Relaxed structures: Fe2PtNi

In Fe2PtNi, every Fe atom was replaced by Mo or Ru. Each began in the structure of Fe2PtNi, and the atoms and the lattice relaxed within its symmetry.

Ru2PtNi (P2/m), held on the lattice of Fe2PtNi, spin-polarized, relaxed in PBE (Quantum ESPRESSO):
{"group": "P2/m", "cell": {"a": 4.47, "b": 2.662, "c": 4.525, "beta": 108.48}, "sites": [["Ni", "1g", 0.5, 0, 0.5], ["Pt", "1f", 0, 0.5, 0.5], ["Ru", "1a", 0, 0, 0], ["Ru", "1e", 0.5, 0.5, 0]]}
